Crystal record: Sc3As2Se (Immm)

The starting structure is a calculated one from the Open Quantum Materials Database.

Method
Our DFT code relaxed the cell in r2SCAN, with our DFT code's soft PAW datasets, plane waves to 500 eV, Gaussian smearing of 0.1 eV. A copy was also relaxed with PBEsol (our DFT code) and the machine-learned potential PET-OMat-S.

Computing times, on virtual CPUs of a shared AMD EPYC server
Method | k-points | One run
r2SCAN (our DFT code) | 10×10×10 | 93 s on 1 CPU
r2SCAN (VASP) | 10×10×10 | not given
PBEsol (our DFT code) | 10×10×10 | 52 s on 1 CPU
rMS-RPBEl (VASP) | 10×10×10 | not given
r2SCAN (our DFT code, second run) | 10×10×10 | 45 s on 1 CPU
HSE06 (our DFT code) | 10×10×10 | 52 s on 16 CPUs
PET-OMat-S | n/a | under 1 s on 1 CPU
One run is the wall time to compute the 6-atom cell from scratch, at fixed geometry with those k-points, plus any analysis of its bands, orbitals and charges, which differs between methods.

The density of states is a broadened average over interpolated bands, and can be 20% or more from the value at the Fermi level itself.

Structure
The crystal is orthorhombic (Immm). Its primitive cell in fractional coordinates:
a, b, c = 3.866, 5.464, 6.706 Å; α, β, γ = 114.04°, 106.75°, 90°
Sc 0 0 0
Sc 0.3261 0.3261 0.6522
Sc 0.6739 0.6739 0.3478
As 0.6649 0.1649 0.3299
As 0.3351 0.8351 0.6701
Se 0 0.5 0

Stability
At 0 K, PBEsol finds no imaginary vibration at the zone centre.

Properties
Property | Method and value
Formation energy (eV/atom) | r2SCAN gives −1.749, PBEsol gives −1.562, PET-OMat-S gives −1.495
Volume per atom (Å³) | r2SCAN gives 20.46, PBEsol gives 19.75, PET-OMat-S gives 20.64
Bulk modulus (GPa) | PBEsol gives 92, PET-OMat-S gives 84
Density of states at E_F (states/eV per atom) | r2SCAN gives 0.31, PBEsol gives 0.31
Shear modulus (GPa) | PBEsol gives 61, PET-OMat-S gives 53
Debye temperature from elasticity (K) | PBEsol gives 421, PET-OMat-S gives 395
Highest phonon at Γ (cm⁻¹) | PBEsol gives 262, PET-OMat-S gives 247

It has no band gap in r2SCAN, and the states at the Fermi level are mainly Sc d. It has none in HSE06 either.